Monoclinic Al5P3As2 from first principles

Al5P3As2 was derived from In5P3As2 (Cm; itself made from InP by substitution) by replacing In by Al.

How was it computed?
The geometry is from PBEsol (VASP, 450 eV cutoff) under symmetry constraints. Single-point runs followed with PBE+D3(BJ) (GPAW). Values from the machine-learned potential PET-OMat-S follow a separate relaxation.

Computing times, on virtual CPUs of a shared server
Method | k-points | One run
PBEsol (VASP) | 6×6×6 | not given
PBE+D3(BJ) (GPAW) | 6×6×6 | 9.8 min on 2 CPUs
PET-OMat-S | n/a | under 1 s on 1 CPU
One run is the wall time to compute the 10-atom cell from scratch, at fixed geometry with those k-points, plus any analysis of its bands, orbitals and charges, which differs between methods.

The formation energy's elemental references include orthorhombic P.

Where are the atoms?
data_Al5P3As2
_symmetry_space_group_name_H-M 'Cm'
_symmetry_Int_Tables_number 8
_cell_length_a 13.023
_cell_length_b 3.93
_cell_length_c 9.616
_cell_angle_alpha 90
_cell_angle_beta 119.54
_cell_angle_gamma 90
loop_
_atom_site_label
_atom_site_fract_x
_atom_site_fract_y
_atom_site_fract_z
P1 0.3995 0 0.3522
P2 0.5998 0 0.1471
P3 0.9998 0 0.7496
As1 0.1989 0 0.5461
As2 0.802 0 0.9549
Al1 0.0045 0 0.9996
Al2 0.1967 0 0.7994
Al3 0.4044 0 0.6022
Al4 0.5941 0 0.3901
Al5 0.8002 0 0.2088

What does the calculation predict?
Property | Method and value
Band gap (eV) | PBEsol gives 1.31, PBE+D3(BJ) gives 1.43
Formation energy (eV/atom) | PBEsol gives −0.514, PET-OMat-S gives −0.566
Volume per atom (Å³) | PBEsol gives 21.41, PET-OMat-S gives 21.88
Bulk modulus (GPa) | PET-OMat-S gives 76

In PBEsol the gap is indirect; the valence edge is mainly As p and P p; the conduction edge is mainly Al p and P s.

What is known of its stability?
At 0 K, PET-OMat-S finds no imaginary vibration in a supercell of 40 atoms.